Orthorhombic TiRu3RhAl3 from first principles

This crystal was built from NbRu3RhAl3 (Amm2; itself made from RuAl by substitution) by replacing Nb by Ti.

Our DFT code relaxed the cell in r2SCAN, with our DFT code's soft PAW datasets, plane waves to 500 eV, Gaussian smearing of 0.1 eV. A copy was also relaxed with PBEsol (our DFT code).

Computing times, on virtual CPUs of a shared AMD EPYC server
Method | k-points | One run
r2SCAN (our DFT code) | 8×7×7 | 88 s on 1 CPU
PBEsol (our DFT code) | 8×7×7 | 47 s on 1 CPU
rSCAN (GPAW) | 8×7×7 | not given
OFR2 (VASP) | 8×7×7 | not given
HSE06 (our DFT code) | 7×6×6 | 75 s on 4 CPUs
One run is the wall time to compute the 8-atom cell from scratch, at fixed geometry with those k-points, plus any analysis of its bands, orbitals and charges, which differs between methods.

The resistivity is only the part that phonons cause in a perfect, ordered crystal, by the Boltzmann equation with harmonic phonons and no thermal expansion. In tests, half of 74 compounds measured 1.1 to 2 times r2SCAN's value, or 1.2 to 2.1 times PBEsol's, in part from their defects. A quarter measured more, carbides often several times as much, and a few about a third less than was computed. The mean over directions is the inverse of the mean conductivity, and is near a polycrystal's value.

{"space_group": "Amm2 (No. 38)", "abc_angstrom": [4.264, 8.449, 6.006], "angles": [90, 90, 90], "sites": [["Al", "4d", 0, 0.2522, 0.251], ["Al", "2b", 0.5, 0, 0.2518], ["Ti", "2b", 0.5, 0, 0.7425], ["Ru", "2a", 0, 0, 0.4972], ["Ru", "4e", 0.5, 0.2485, 0.0007], ["Rh", "2a", 0, 0, 0.0052]]}

Formation energy (eV/atom): r2SCAN gives −0.913, PBEsol gives −0.819
Volume per atom (Å³): r2SCAN gives 13.52, PBEsol gives 13.40
Resistivity from phonons at 300 K (mean over directions), in μΩ cm: r2SCAN gives 8.7, PBEsol gives 10.1
Bulk modulus (GPa): PBEsol gives 222

It has no band gap in r2SCAN. It has none in HSE06 either.

At 0 K, r2SCAN finds no imaginary vibration in a supercell of 96 atoms.